Sn3As2S6 (P-3)

The starting structure is a calculated one from the Alexandria database (agm002182889).

Method
Our DFT code relaxed the cell in PBEsol, with our DFT code's soft PAW datasets, plane waves to 420 eV, Gaussian smearing of 0.1 eV. A copy was also relaxed with the machine-learned potential PET-OMat-S, TM (VASP) and r2SCAN (our DFT code).

Computing times, on virtual CPUs of a shared AMD EPYC server
Method | k-points | One run
PBEsol (our DFT code) | 5×5×5 | 31 s on 1 CPU
TM (VASP) | 5×5×5 | not given
r2SCAN (our DFT code) | 5×5×5 | 36 s on 1 CPU
HISS (our DFT code) | 5×5×5 | 54 s on 6 CPUs
HSE06 (our DFT code) | 5×5×5 | 52 s on 6 CPUs
PET-OMat-S | n/a | under 1 s on 1 CPU
One run is the wall time to compute the 11-atom cell from scratch, at fixed geometry with those k-points, plus any analysis of its bands, orbitals and charges, which differs between methods.

The formation energy's elemental references include the S8 molecule. TM is Tao and Mo's meta-GGA, which comes from an expansion of the density matrix. TM typically makes a semiconductor's gap 1.0 eV too narrow.

Structure
data_Sn3As2S6
_symmetry_space_group_name_H-M 'P-3'
_symmetry_Int_Tables_number 147
_cell_length_a 6.924
_cell_length_b 6.924
_cell_length_c 6.512
_cell_angle_alpha 90
_cell_angle_beta 90
_cell_angle_gamma 120
loop_
_atom_site_label
_atom_site_fract_x
_atom_site_fract_y
_atom_site_fract_z
S1 0.2823 0.3617 0.2627
As1 0.3333 0.6667 0.0812
Sn1 0 0 0
Sn2 0.6667 0.3333 0.4154

Stability
At 0 K, PBEsol finds no imaginary vibration at the zone centre.

Properties
Property | PBEsol | PET-OMat-S | TM | r2SCAN
Band gap (eV) | 0.00 | n/a | 0.40 | 0.59
Formation energy (eV/atom) | −0.275 | −0.264 | −0.326 | −0.278
Volume per atom (Å³) | 24.58 | 26.06 | 24.55 | 25.59
Bulk modulus (GPa) | n/a | 34 | n/a | 33
Harmonic-mean electron mass (m_e) | n/a | n/a | 0.485 | n/a
Harmonic-mean hole mass (m_e) | n/a | n/a | 0.30 | 0.23
Shear modulus (GPa) | n/a | 15 | n/a | 13
Debye temperature from elasticity (K) | n/a | 214 | n/a | 198

It has no band gap in PBEsol.